WGeSi2O8 (C2/m)

WGeSi2O8 was built from SnGeSi2O8 (C2/m; itself made from GeO2 by substitution) by replacing Sn by W.

VASP relaxed the cell in PBEsol, with PBE PAW potentials (O, Si, Ge_d, W_sv), a 520 eV cutoff, Gaussian smearing of 0.02 eV. That geometry also served for mBJ (VASP). A copy was also relaxed with the machine-learned potential PET-MAD-S 1.6.

Computing times, on virtual CPUs of a shared server
Method | k-points | One run
PBEsol (VASP) | 5×5×6 | 3 min on 1 CPU
mBJ (VASP) | 5×5×6 | 6.7 min on 2 CPUs
PET-MAD-S 1.6 | n/a | under 1 s on 1 CPU
One run is the wall time to compute the 12-atom cell from scratch, at fixed geometry with those k-points, plus any analysis of its bands, orbitals and charges, which differs between methods.

Spin-orbit coupling is left out of the properties listed below, though the crystal holds W.

The crystal is monoclinic (C2/m). Its primitive cell in fractional coordinates:
a, b, c = 5.241, 5.241, 4.358 Å; α, β, γ = 91.27°, 91.27°, 67.42°
O 0.3389 0.3389 0.3125
O 0.155 0.6349 0.7924
O 0.1542 0.1542 0.6794
O 0.845 0.3651 0.2076
O 0.8458 0.8458 0.3206
O 0.6349 0.155 0.7924
O 0.661 0.661 0.6875
O 0.3651 0.845 0.2076
Si 0 0.5 0.5
Si 0.5 0 0.5
Ge 0.5 0.5 0
W 0 0 0

Si has 6 O at 1.77 to 1.86 Å; Ge has 6 O at 1.89 to 1.98 Å; W has 6 O at 1.96 to 1.98 Å.

Property | Method and value
Band gap (eV) | PBEsol gives 0.00, mBJ gives 0.55
Formation energy (eV/atom) | PBEsol gives −2.172
Volume per atom (Å³) | PBEsol gives 9.21, PET-MAD-S 1.6 gives 9.11
Bulk modulus (GPa) | PET-MAD-S 1.6 gives 257

It has no band gap in PBEsol.

At 0 K, PET-MAD-S 1.6 finds no imaginary vibration at the zone centre.